Relaxed structures: Ge2SiN4

Biaxial strain was applied to Ge2SiN4 in the (11-20) plane. Positive strain is tensile. Indices refer to the conventional cell of the ordered crystal (R3m). On the cubic axes of the simpler crystal in which Si and Ge aren't told apart, (11-20) is of the type {110}. The atoms and the rest of the lattice relaxed, so that the only stress is the imposed one.

Ge2SiN4 (R3m), +1.5% biaxial strain in the (11-20) plane, relaxed in PBEsol (Quantum ESPRESSO):
{"group": "Cm", "cell": {"a": 10.028, "b": 5.679, "c": 5.791, "beta": 125.21}, "sites": [["Ge", "2a", 0.125, 0, 0.3753], ["Ge", "2a", 0.4976, 0, 0.5003], ["Ge", "4b", 0.3748, 0.2503, 0.8749], ["N", "2a", 0.3597, 0, 0.0973], ["N", "2a", 0.3649, 0, 0.6329], ["N", "2a", 0.3807, 0.5, 0.1221], ["N", "2a", 0.3859, 0.5, 0.6391], ["N", "4b", 0.1228, 0.2381, 0.1142], ["N", "4b", 0.1318, 0.2296, 0.6406], ["Si", "2a", 0.1255, 0, 0.875], ["Si", "2a", 0.2519, 0.5, 0.2488]]}

Ge2SiN4 (R3m), +3% biaxial strain in the (11-20) plane, relaxed in PBEsol (Quantum ESPRESSO):
{"group": "Cm", "cell": {"a": 10.177, "b": 5.652, "c": 5.877, "beta": 125.21}, "sites": [["Ge", "2a", 0.1251, 0, 0.3755], ["Ge", "2a", 0.4965, 0, 0.4998], ["Ge", "4b", 0.3746, 0.2505, 0.8746], ["N", "2a", 0.359, 0, 0.0961], ["N", "2a", 0.3639, 0, 0.6321], ["N", "2a", 0.3818, 0.5, 0.1234], ["N", "2a", 0.3866, 0.5, 0.6399], ["N", "4b", 0.1228, 0.2381, 0.1138], ["N", "4b", 0.1322, 0.23, 0.6413], ["Si", "2a", 0.1257, 0, 0.8752], ["Si", "2a", 0.2523, 0.5, 0.2486]]}

Ge2SiN4 (R3m), +4.5% biaxial strain in the (11-20) plane, relaxed in PBEsol (Quantum ESPRESSO):
{"group": "Cm", "cell": {"a": 10.325, "b": 5.629, "c": 5.963, "beta": 125.21}, "sites": [["Ge", "2a", 0.1251, 0, 0.3757], ["Ge", "2a", 0.4958, 0, 0.4997], ["Ge", "4b", 0.3743, 0.2507, 0.8742], ["N", "2a", 0.3582, 0, 0.0945], ["N", "2a", 0.3628, 0, 0.6317], ["N", "2a", 0.3829, 0.5, 0.1243], ["N", "2a", 0.3875, 0.5, 0.6413], ["N", "4b", 0.1231, 0.2381, 0.1137], ["N", "4b", 0.1323, 0.2302, 0.6418], ["Si", "2a", 0.126, 0, 0.8756], ["Si", "2a", 0.2524, 0.5, 0.2479]]}

Ge2SiN4 (R3m), +4.5% biaxial strain in the (11-20) plane, other dimensions held, relaxed in PBEsol (Quantum ESPRESSO):
{"group": "Cm", "cell": {"a": 10.325, "b": 5.71, "c": 5.963, "beta": 125.21}, "sites": [["Ge", "2a", 0.1251, 0, 0.3756], ["Ge", "2a", 0.4965, 0, 0.5004], ["Ge", "4b", 0.3743, 0.2505, 0.8743], ["N", "2a", 0.3585, 0, 0.0943], ["N", "2a", 0.3633, 0, 0.6327], ["N", "2a", 0.3823, 0.5, 0.1229], ["N", "2a", 0.3871, 0.5, 0.6418], ["N", "4b", 0.1231, 0.2376, 0.114], ["N", "4b", 0.1321, 0.2293, 0.6414], ["Si", "2a", 0.1259, 0, 0.8754], ["Si", "2a", 0.2521, 0.5, 0.2477]]}
